Relaxed structures: In4Te

In In4Te, every In atom was replaced by Al, Sc or Ga. Each began in the structure of In4Te, and the atoms and the lattice relaxed within its symmetry.

Al4Te (P42/nmc), unstable to distortion according to a learned potential, relaxed in PBEsol (GPAW):
{"group": "P4_2/nmc", "origin": 2, "cell": {"a": 6.085, "c": 5.597}, "sites": [["Al", "8g", 0.0355, 0.25, 0.644], ["Te", "2b", 0.25, 0.75, 0.75]]}
